MoReTe4 (P-3m1)

This crystal was modelled from MoReS4 (P-3m1; itself made from MoS2 by substitution) by replacing S by Te.

Method
The geometry is from rev-vdW-DF2 (VASP, 450 eV cutoff) under symmetry constraints.

Computing times, on virtual CPUs of a shared server
Method | k-points | One run
rev-vdW-DF2 (VASP) | 11×11×1 | 14 min on 16 CPUs
One run is the wall time to compute the 12-atom cell from scratch, at fixed geometry with those k-points, plus any analysis of its bands, orbitals and charges, which differs between methods.

A machine-learned potential finds that this structure, once disturbed, distorts and gains at least 59 meV per atom. The density of states is a broadened average over interpolated bands, and can be 20% or more from the value at the Fermi level itself. The orbitals' densities at the program's own Fermi level add up to more than the rev-vdW-DF2 density of states. Two such values in three are over 10% too low, and some by half. The spins were started parallel, and another order may lie lower.

Structure
{"space_group": "P-3m1 (No. 164)", "abc_angstrom": [3.586, 3.586, 27.47], "angles": [90, 90, 120], "sites": [["Te", "2d", 0.6667, 0.3333, 0.06], ["Te", "2d", 0.6667, 0.3333, 0.1857], ["Te", "2d", 0.3333, 0.6667, 0.4385], ["Te", "2d", 0.3333, 0.6667, 0.3077], ["Mo", "2d", 0.6667, 0.3333, 0.373], ["Re", "2d", 0.3333, 0.6667, 0.123]]}

Properties
Property | rev-vdW-DF2
Formation energy (eV/atom) | −0.015
Spin moment per atom (μB) | 0.06
Volume per atom (Å³) | 25.50
Density of states within 0.4 eV of E_F (states/eV per atom) | 0.51

It has no band gap in rev-vdW-DF2, and the states at the Fermi level are mainly Re d.